Relaxed structures: PtSe

One point defect at a time was put into PtSe: Pt vacancy (site 1 of 3); Pt vacancy (site 2 of 3); Pt interstitial. The perfect cell has 32 atoms. Its lattice was held, and the atoms relaxed.

A neutral Pt vacancy (site 1 of 3) in PtSe (P42/m), 32-atom cell, relaxed in r2SCAN (VASP):
{"group": "C2/m", "cell": {"a": 13.525, "b": 13.898, "c": 9.564, "beta": 135.0}, "sites": [["Pt", "2c", 0, 0, 0.5], ["Pt", "4g", 0, 0.2498, 0], ["Pt", "4i", 0.1134, 0.5, 0.2603], ["Pt", "4i", 0.1137, 0, 0.2575], ["Pt", "8j", 0.1437, 0.2508, 0.5247], ["Pt", "8j", 0.2457, 0.3746, 0.9945], ["Se", "8j", 0.0014, 0.1139, 0.6951], ["Se", "8j", 0.0016, 0.389, 0.3144], ["Se", "8j", 0.1926, 0.3639, 0.1943], ["Se", "8j", 0.1942, 0.136, 0.196]]}

A neutral Pt vacancy (site 1 of 3) in PtSe (P42/m), 32-atom cell, relaxed in PBEsol (VASP):
{"group": "C2/m", "cell": {"a": 13.418, "b": 13.829, "c": 9.488, "beta": 135.0}, "sites": [["Pt", "2c", 0, 0, 0.5], ["Pt", "4g", 0, 0.2504, 0], ["Pt", "4i", 0.115, 0, 0.2581], ["Pt", "4i", 0.1162, 0.5, 0.2642], ["Pt", "8j", 0.1439, 0.2506, 0.5227], ["Pt", "8j", 0.2455, 0.3745, 0.9942], ["Se", "8j", 0.0015, 0.1138, 0.6964], ["Se", "8j", 0.0021, 0.3899, 0.3164], ["Se", "8j", 0.1937, 0.3643, 0.196], ["Se", "8j", 0.1947, 0.1366, 0.1968]]}

A neutral Pt vacancy (site 2 of 3) in PtSe (P42/m), 32-atom cell, relaxed in r2SCAN (VASP):
{"group": "I-4", "cell": {"a": 9.564, "c": 13.898}, "sites": [["Pt", "2b", 0, 0, 0.5], ["Pt", "4e", 0, 0, 0.2514], ["Pt", "8g", 0.102, 0.3691, 0.1247], ["Pt", "8g", 0.104, 0.3652, 0.6232], ["Pt", "8g", 0.2484, 0.7515, 0.1241], ["Se", "8g", 0.0549, 0.7489, 0.0101], ["Se", "8g", 0.057, 0.7497, 0.2385], ["Se", "8g", 0.0577, 0.7492, 0.7397], ["Se", "8g", 0.0578, 0.7492, 0.5109]]}

A neutral Pt vacancy (site 2 of 3) in PtSe (P42/m), 32-atom cell, relaxed in PBEsol (VASP):
{"group": "I-4", "cell": {"a": 9.488, "c": 13.829}, "sites": [["Pt", "2c", 0, 0.5, 0.25], ["Pt", "4f", 0, 0.5, 0.0044], ["Pt", "8g", 0.1015, 0.8709, 0.8748], ["Pt", "8g", 0.1054, 0.868, 0.3732], ["Pt", "8g", 0.247, 0.748, 0.6261], ["Se", "8g", 0.0524, 0.2521, 0.76], ["Se", "8g", 0.0561, 0.2497, 0.989], ["Se", "8g", 0.0562, 0.2484, 0.4886], ["Se", "8g", 0.0565, 0.2482, 0.261]]}

A neutral Pt interstitial in PtSe (P42/m), 32-atom cell, relaxed in r2SCAN (VASP):
{"group": "I-4", "cell": {"a": 9.564, "c": 13.898}, "sites": [["Pt", "2a", 0, 0, 0], ["Pt", "2b", 0, 0, 0.5], ["Pt", "2d", 0, 0.5, 0.75], ["Pt", "4e", 0, 0, 0.247], ["Pt", "8g", 0.1092, 0.3648, 0.1247], ["Pt", "8g", 0.1255, 0.3392, 0.6186], ["Pt", "8g", 0.2481, 0.7493, 0.1252], ["Se", "8g", 0.0547, 0.749, 0.2381], ["Se", "8g", 0.0563, 0.7527, 0.0127], ["Se", "8g", 0.0572, 0.7521, 0.5117], ["Se", "8g", 0.0614, 0.755, 0.7392]]}

A neutral Pt interstitial in PtSe (P42/m), 32-atom cell, relaxed in PBEsol (VASP):
{"group": "I-4", "cell": {"a": 9.488, "c": 13.829}, "sites": [["Pt", "2a", 0, 0, 0], ["Pt", "2b", 0, 0, 0.5], ["Pt", "2d", 0, 0.5, 0.75], ["Pt", "4e", 0, 0, 0.2446], ["Pt", "8g", 0.1108, 0.3669, 0.1243], ["Pt", "8g", 0.1285, 0.3362, 0.6201], ["Pt", "8g", 0.247, 0.7481, 0.1247], ["Se", "8g", 0.0527, 0.7485, 0.2374], ["Se", "8g", 0.0542, 0.7519, 0.0118], ["Se", "8g", 0.056, 0.7525, 0.5125], ["Se", "8g", 0.0617, 0.7557, 0.7388]]}
